Relaxed structures: SnSiO4

In SnSiO4, a fraction x of the Si atoms was replaced by Ge. Every composition used one cell of 12 atoms with 2 of these sites, and the atoms and the lattice relaxed.

Sn2SiGeO8 (Immm), relaxed in LDA:
{"group": "Immm", "cell": {"a": 5.969, "b": 6.306, "c": 6.424}, "sites": [["Ge", "2d", 0, 0.5, 0], ["O", "4g", 0, 0.2114, 0], ["O", "4h", 0, 0.284, 0.5], ["O", "8m", 0.237, 0, 0.3201], ["Si", "2c", 0, 0, 0.5], ["Sn", "4e", 0.2492, 0.5, 0.5]]}

SnGeO4 (Cmmm), relaxed in LDA:
{"group": "Cmmm", "cell": {"a": 6.387, "b": 6.493, "c": 3.034}, "sites": [["Ge", "2c", 0, 0.5, 0.5], ["O", "4h", 0.2084, 0, 0.5], ["O", "4i", 0, 0.3168, 0], ["Sn", "2a", 0, 0, 0]]}
